Crystal record: Ga6BSi2 (P-62m)

Ga6BSi2 was built from Ti6BSi2 (P-62m) by replacing Ti by Ga.

The DFT code relaxed the cell in PBE, with the DFT code's soft PAW datasets, plane waves to 420 eV, Gaussian smearing of 0.1 eV. A copy was also relaxed with the machine-learned potential SevenNet-l3i5 and r2SCAN.

Computing times, on virtual CPUs of a shared Intel Xeon (Granite Rapids) server
Method | k-points | One run
PBE | 6×6×10 | 92 s on 1 CPU
r2SCAN | 6×6×10 | 50 s on 1 CPU
SevenNet-l3i5 | n/a | under 1 s on 1 CPU
One run is the wall time to compute the 9-atom cell from scratch, at fixed geometry with those k-points, plus any analysis of its bands, orbitals and charges, which differs between methods.

A machine-learned potential finds that this structure, once disturbed, distorts and gains at least 73 meV per atom. The density of states is a broadened average over interpolated bands, and can be 20% or more from the value at the Fermi level itself.

Hexagonal, P-62m (No. 189), with a = 6.986 Å, c = 3.514 Å
B 1a (0, 0, 0)
Si 2d (1/3, 2/3, 1/2)
Ga 3g (0, 0.2336, 1/2), 3f (0, 0.5938, 0)

Formation energy (eV/atom): PBE gives 0.335, SevenNet-l3i5 gives 0.280, r2SCAN gives 0.437
Volume per atom (Å³): PBE gives 16.51, SevenNet-l3i5 gives 16.41, r2SCAN gives 15.86
Density of states at E_F (states/eV per atom): PBE gives 0.42, r2SCAN gives 0.39

It has no band gap in PBE, and the states at the Fermi level are mainly Ga p and Ga s. With 8×8×14 k-points in place of 6×6×10, PBE gives a density of states at E_F of 0.38 states/eV per atom.

At 0 K, PBE finds a vibration that is very soft or unstable. In PBE it is unstable against its elements.